Relaxed structures: InN

The amount of Si in InN was varied, by putting it in place of one N atom in cells of 36, 16 and 8 atoms. In each cell the atoms and the lattice relaxed.

Si substituting for N in InN (P63mc), 12.5% Si, relaxed in LDA:
16
Lattice="-1.7388 3.0677 5.9095 1.7873 -3.0397 5.9095 7.1485 0.0556 0.0301" pbc="T T T"
N 5.311 -1.032 2.217
N 1.814 -0.988 2.428
In 5.402 1.083 2.65
In 1.763 1.093 3.024
Si 5.524 1.154 5.062
N 3.589 -2.041 5.19
N 7.141 -1.984 5.195
N 1.79 1.075 5.19
In 1.807 -0.993 5.823
In 5.319 -1.092 5.991
In 3.477 2.098 5.991
In 0.213 2.159 6.196
N 1.859 -0.963 7.979
N 5.312 -0.978 8.127
In 1.852 0.994 8.933
In 5.379 1.07 8.889

Si substituting for N in InN (P63mc), 25% Si, relaxed in LDA:
8
Lattice="3.5485 0 0 -1.7742 -3.0731 0 0 0 -12.5705" pbc="T T T"
In 1.774 -1.024 -12.024
N 1.774 -1.024 -9.905
In 0 -2.049 -9.215
N 0 -2.049 -7.08
In 1.774 -1.024 -6.404
N 1.774 -1.024 -4.263
In 0 -2.049 -3.567
Si 0 -2.049 -0.967
